Crystal record: LiGaSiO4 (C2/m)

This crystal was derived from CuGaSiO4 (C2/m; itself made from Mg2SiO4 by substitution) by replacing Cu by Li.

We optimised the atoms and lattice with plane-wave r2SCAN in VASP, keeping the symmetry. We then ran the hybrid HSE06 (VASP) on the result. For comparison we relaxed it with PBEsol (VASP).

Computing times, on virtual CPUs of a shared Intel Xeon server
Method | k-points | One run
r2SCAN (VASP) | 6×6×6 | 3.2 min on 8 CPUs
PBEsol (VASP) | 6×6×6 | 4.5 min on 1 CPU
LAK (VASP) | 6×6×6 | 11 min on 2 CPUs
HSE06 (VASP) | 3×3×3 | 2.9 min on 12 CPUs
One run is the wall time to compute the 14-atom cell from scratch, at fixed geometry with those k-points, plus any analysis of its bands, orbitals and charges, which differs between methods.

The crystal is monoclinic (C2/m). Its primitive cell in extended XYZ format, in Å:
14
Lattice="4.9078 -2.8219 -0.022 4.9078 2.8219 -0.022 -0.0132 0 4.7538" pbc="T T T"
O 3.303 0 1.284
O 5.774 -1.254 1.045
O 6.499 0 3.425
O 8.094 0 0.896
O 5.774 1.254 1.045
O 4.028 1.254 3.665
O 1.709 0 3.814
O 4.028 -1.254 3.665
Si 3.215 0 4.434
Si 6.588 0 0.275
Li 2.447 1.411 2.366
Li 2.447 -1.411 2.366
Ga 4.901 0 2.355
Ga 0 0 0

Property | Method and value
Band gap (eV) | r2SCAN gives 4.37, HSE06 gives 5.53, PBEsol gives 3.54
Formation energy (eV/atom) | r2SCAN gives −2.512, PBEsol gives −2.359
Volume per atom (Å³) | r2SCAN gives 9.41, PBEsol gives 9.45
Harmonic-mean electron mass (m_e) | r2SCAN gives 0.431, PBEsol gives 0.411
Harmonic-mean hole mass (m_e) | r2SCAN gives 1.69, PBEsol gives 1.63

In r2SCAN the gap is direct; the valence edge is mainly O p; the conduction edge is mainly Ga s and O s.

At 0 K, the machine-learned potential MACE-MPA-0 finds no imaginary vibration in a supercell of 28 atoms.